Relaxed structures: MnRu2As

Films of MnRu2As with (110) faces were cut to different thicknesses. Each has the bulk's composition, and bare surfaces. Indices refer to the conventional cell of the ordered crystal (Fm-3m). The in-plane lattice was held at the bulk's, and all atoms relaxed.

The (110) surface of MnRu2As (Fm-3m), 4.2 Å film, spin-polarized, relaxed in PBEsol (our DFT code):
8
Lattice="4.2131 0 0 0 5.9582 0 0 0 15.1065" pbc="T T F"
As 2.107 0 6.427
Mn 2.107 2.979 6.376
Ru 0 1.429 6.677
Ru 0 4.529 6.677
Ru 2.107 1.55 8.429
Ru 2.107 4.408 8.429
Mn 0 0 8.73
As 0 2.979 8.68

The (110) surface of MnRu2As (Fm-3m), 4.2 Å film, spin-polarized, relaxed in r2SCAN (VASP) (doubtful):
8
Lattice="4.2446 0 0 0 6.0028 0 0 0 15.1065" pbc="T T F"
Mn 2.122 3.001 6.165
As 2.122 0 6.41
Ru 0 1.404 6.723
Ru 0 4.599 6.723
Ru 2.122 1.598 8.384
Ru 2.122 4.405 8.384
As 0 3.001 8.697
Mn 0 0 8.942

The (110) surface of MnRu2As (Fm-3m), 6.3 Å film, spin-polarized, relaxed in PBEsol (our DFT code):
12
Lattice="4.2131 0 0 0 5.9582 0 0 0 17.2131" pbc="T T F"
Mn 2.107 2.979 6.411
As 2.107 0 6.463
Ru 0 1.46 6.664
Ru 0 4.498 6.664
Mn 0 0 8.607
Ru 2.107 1.479 8.607
As 0 2.979 8.607
Ru 2.107 4.479 8.607
Ru 0 1.46 10.549
Ru 0 4.498 10.549
As 2.107 0 10.75
Mn 2.107 2.979 10.803

The (110) surface of MnRu2As (Fm-3m), 6.3 Å film, spin-polarized, relaxed in r2SCAN (VASP):
12
Lattice="4.2446 0 0 0 6.0028 0 0 0 17.2131" pbc="T T F"
Mn 2.122 3.001 6.324
As 2.122 0 6.488
Ru 0 1.46 6.638
Ru 0 4.543 6.638
Mn 0 0 8.607
Ru 2.122 1.504 8.607
As 0 3.001 8.607
Ru 2.122 4.499 8.607
Ru 0 1.46 10.575
Ru 0 4.543 10.575
As 2.122 0 10.725
Mn 2.122 3.001 10.889

The (110) surface of MnRu2As (Fm-3m), 8.4 Å film, spin-polarized, relaxed in PBEsol (our DFT code):
16
Lattice="4.2131 0 0 0 5.9582 0 0 0 19.3196" pbc="T T F"
As 2.107 0 6.414
Mn 2.107 2.979 6.362
Ru 0 1.433 6.687
Ru 0 4.525 6.687
Mn 0 0 8.643
As 0 2.979 8.582
Ru 2.107 1.461 8.651
Ru 2.107 4.497 8.651
As 2.107 0 10.738
Ru 0 1.518 10.669
Mn 2.107 2.979 10.677
Ru 0 4.44 10.669
Ru 2.107 1.546 12.633
Ru 2.107 4.413 12.633
As 0 2.979 12.905
Mn 0 0 12.958

The (110) surface of MnRu2As (Fm-3m), 8.4 Å film, spin-polarized, relaxed in r2SCAN (VASP):
16
Lattice="4.2446 0 0 0 6.0028 0 0 0 19.3196" pbc="T T F"
Mn 2.122 3.001 6.281
As 2.122 0 6.407
Ru 0 1.432 6.654
Ru 0 4.571 6.654
Mn 0 0 8.648
Ru 2.122 1.48 8.642
As 0 3.001 8.559
Ru 2.122 4.523 8.642
Ru 0 1.521 10.678
Mn 2.122 3.001 10.672
Ru 0 4.482 10.678
As 2.122 0 10.76
Ru 2.122 1.57 12.666
Ru 2.122 4.433 12.666
As 0 3.001 12.912
Mn 0 0 13.039
